Relaxed structures: Nb2Sn3S6Se4

Sheets with different numbers of (001) layers were taken from layered Nb2Sn3S6Se4, stacked as in the bulk. Indices refer to the conventional cell of the ordered crystal (Cm). Each sheet stands free in vacuum, and its atoms and in-plane lattice relaxed.

Nb2Sn3S6Se4 (Cm), relaxed in rVV10:
{"group": "Cm", "cell": {"a": 33.975, "b": 3.702, "c": 5.878, "beta": 90.23}, "sites": [["Nb", "2a", 0.2046, 0, 0.0425], ["Nb", "2a", 0.3977, 0, 0.9309], ["S", "2a", 0.0322, 0.5, 0.7497], ["S", "2a", 0.0666, 0, 0.2593], ["S", "2a", 0.2251, 0.5, 0.7833], ["S", "2a", 0.2603, 0, 0.2693], ["S", "2a", 0.3407, 0, 0.7136], ["S", "2a", 0.4337, 0.5, 0.7411], ["Se", "2a", 0.1355, 0, 0.7494], ["Se", "2a", 0.1656, 0.5, 0.2792], ["Se", "2a", 0.3736, 0.5, 0.229], ["Se", "2a", 0.463, 0, 0.2502], ["Sn", "2a", 0.0027, 0, 0.015], ["Sn", "2a", 0.0977, 0.5, 0.9969], ["Sn", "2a", 0.3008, 0.5, 0.9906]]}

A sheet of Nb2Sn3S6Se4 (Cm), 1 layer, relaxed in r2SCAN+D3(BJ):
15
Lattice="16.6103 -0.0243 0 -0.3951 3.6255 0 0 0 16.3227" pbc="T T F"
S 5.089 2.389 6.582
S 2.14 0.233 6.669
S 15.353 1.673 6.718
Se 11.753 3.115 6.699
S 8.986 0.979 6.971
Nb 3.141 2.176 7.798
Sn 6.554 0.714 8.139
Sn 13.194 1.438 8.126
Sn 16.145 3.594 8.24
Nb 9.547 2.875 8.467
Se 4.182 0.456 9.513
Se 0.994 1.943 9.64
S 14.019 3.362 9.635
S 7.609 2.663 9.695
Se 11.018 1.201 9.846

A sheet of Nb2Sn3S6Se4 (Cm), 1 layer, relaxed in rVV10:
15
Lattice="16.9958 -0.0084 0 -0.4007 3.6772 0 0 0 16.3227" pbc="T T F"
S 5.167 2.423 6.477
S 2.202 0.24 6.622
S 15.712 1.712 6.714
Se 12.024 3.171 6.694
S 9.273 1.011 6.982
Nb 3.221 2.211 7.711
Sn 6.692 0.729 8.118
Sn 13.5 1.471 8.137
Sn 16.498 3.658 8.286
Nb 9.749 2.923 8.51
Se 4.233 0.461 9.486
Se 1.058 1.976 9.651
S 14.344 3.423 9.696
S 7.818 2.712 9.758
Se 11.27 1.228 9.895

A sheet of Nb2Sn3S6Se4 (Cm), 2 layers, relaxed in r2SCAN+D3(BJ):
30
Lattice="16.6258 -0.0214 0 -0.3948 3.6231 0 0 0 22.2005" pbc="T T F"
S 2.148 0.234 6.625
S 15.362 1.674 6.637
S 5.109 2.39 6.597
Se 11.741 3.112 6.64
S 8.95 0.975 6.943
Nb 3.139 2.175 7.776
Sn 13.205 1.439 8.045
Sn 6.555 0.714 8.171
Sn 16.153 3.593 8.16
Nb 9.54 2.873 8.432
Se 4.153 0.453 9.497
Se 0.97 1.939 9.576
S 14.029 3.362 9.555
S 7.642 2.666 9.72
Se 11.03 1.202 9.772
S 5.083 2.387 12.452
S 2.162 0.236 12.605
S 15.39 1.677 12.684
Se 11.831 3.122 12.659
S 9.039 0.985 12.833
Nb 3.172 2.179 13.722
Sn 6.586 0.718 13.984
Sn 13.243 1.443 14.113
Sn 16.192 3.597 14.194
Nb 9.584 2.877 14.336
Se 4.248 0.463 15.417
S 7.634 2.665 15.545
Se 1.039 1.946 15.581
S 14.073 3.367 15.614
Se 11.024 1.201 15.756

A sheet of Nb2Sn3S6Se4 (Cm), 2 layers, relaxed in rVV10:
30
Lattice="17.0385 -0.0045 0 -0.4009 3.6787 0 0 0 22.2005" pbc="T T F"
S 5.198 2.428 6.512
S 2.216 0.241 6.604
S 15.746 1.716 6.668
Se 12.043 3.173 6.664
S 9.252 1.008 6.961
Nb 3.23 2.213 7.71
Sn 13.535 1.475 8.095
Sn 6.703 0.73 8.169
Sn 16.532 3.663 8.239
Nb 9.754 2.924 8.479
Se 4.216 0.459 9.489
Se 1.041 1.975 9.615
S 14.382 3.428 9.656
Se 11.294 1.231 9.836
S 7.877 2.719 9.808
S 5.158 2.423 12.338
S 2.237 0.244 12.55
S 15.778 1.719 12.638
Se 12.115 3.181 12.618
S 9.329 1.017 12.816
Nb 3.259 2.216 13.645
Sn 6.732 0.734 13.946
Sn 13.573 1.479 14.085
Sn 16.574 3.667 14.203
Nb 9.794 2.928 14.347
Se 4.311 0.47 15.393
Se 1.09 1.98 15.572
S 7.858 2.717 15.588
S 14.421 3.433 15.633
Se 11.294 1.231 15.766
